VAu3 (P4/mmm)

VAu3 was modelled from NbAu3 (P4/mmm) by replacing Nb by V.

We optimised the atoms and lattice with plane-wave r2SCAN in our DFT code, keeping the symmetry. For comparison we relaxed it with the hybrid HSE06 (our DFT code).

Computing times, on virtual CPUs of a shared AMD EPYC server
Method | k-points | One run
r2SCAN (our DFT code) | 12×12×4 | 24 s on 1 CPU
mBEEF (VASP) | 12×12×4 | not given
r2SCAN+rVV10 (VASP) | 12×12×4 | not given
HSE06 (our DFT code) | 10×10×3 | 48 s on 2 CPUs
HISS (our DFT code) | 10×10×3 | 52 s on 2 CPUs
PBEsol+DMFT (w2dynamics) | 18×18×6 | not given
One run is the wall time to compute the 4-atom cell from scratch, at fixed geometry with those k-points, plus any analysis of its bands, orbitals and charges, which differs between methods. DMFT's k-points and times are for primitive cells, which can have fewer atoms, and one run covers its bands and all the iterations of its loop.

The properties listed below are for a state without spin. A further run found that under PBEsol a magnetic state lies lower, so the missing moment comes from the set-up and isn't that functional's prediction. Bulk VAu3 was computed without spin, since parallel spins gain little or nothing in it. At its relaxed geometry under PBEsol, an antiparallel start keeps its moments and ends about 50 meV per magnetic atom lower, so the moment, gap and stability given are not the ground state's. The plasma energy is the unscreened one, from the bands' slopes on the Fermi surface, which was sampled on a fine grid of its own, and not on the k-mesh. It is not the plasmon's energy, which is shifted by transitions between bands. Among metals that have been measured, Drude fits to optical data mostly come within 10% of such values for simple and noble metals. They are up to about 40% lower for transition metals and their compounds, and lower still for strongly correlated ones. The mean over directions is a root mean square. Spin-orbit coupling can matter with Au: in tests on metals with 5d elements, it lowered the plasma energy by 5% typically and 17% at most. The product ρλ of resistivity and mean free path follows from the Fermi surface alone, which was sampled on a fine grid of its own, and not on the k-mesh. It assumes one mean free path λ for all electrons, and gives neither ρ nor λ by itself. The smaller it is, the less resistivity a thin film's or wire's surfaces add. As a guide to real films it is rough: among metals that have been measured, fits to resistivity against thickness match it for some, and are larger for most, at times tenfold. The mean over directions is a harmonic one, and can be far from the value in any one direction: here the values in the basal plane and along c differ by a factor of up to 1.9. Spin-orbit coupling can matter with Au: in tests on W and Pt, it raised ρλ by 10 to 25%. HSE06 tends to make a metal's bands too wide and its moments too large, so a GGA is often nearer to measurement.

{"space_group": "P4/mmm (No. 123)", "abc_angstrom": [2.845, 2.845, 8.116], "angles": [90, 90, 90], "sites": [["V", "1a", 0, 0, 0], ["Au", "1b", 0, 0, 0.5], ["Au", "2h", 0.5, 0.5, 0.23]]}

Property | Method and value
Formation energy (eV/atom) | r2SCAN gives −0.009, HSE06 gives 0.046
Volume per atom (Å³) | r2SCAN gives 16.42, HSE06 gives 16.35
Drude plasma energy (mean over directions), in eV | r2SCAN gives 5.56
Resistivity times mean free path, ρλ (mean over directions), in 10⁻¹⁶ Ω m² | r2SCAN gives 8.34

It has no band gap in r2SCAN, and the states at the Fermi level are mainly V d. It has none in HSE06 or HISS either. Dynamical mean-field theory (PBEsol+DMFT in w2dynamics; U = 4.9 eV and J = 0.64 eV on V d) describes the paramagnet at 600 K. Such results depend on U and J. The paramagnet is a metal whose quasiparticles are damped, so its mass enhancement is rough. It has a mass enhancement of 2.7 and unscreened d moments of up to 1.7 μB.

At 0 K, PBEsol in our DFT code finds no imaginary vibration at the zone centre, though the hybrid HISS in our DFT code finds it unstable, with imaginary vibration at the zone centre (down to 66i cm⁻¹).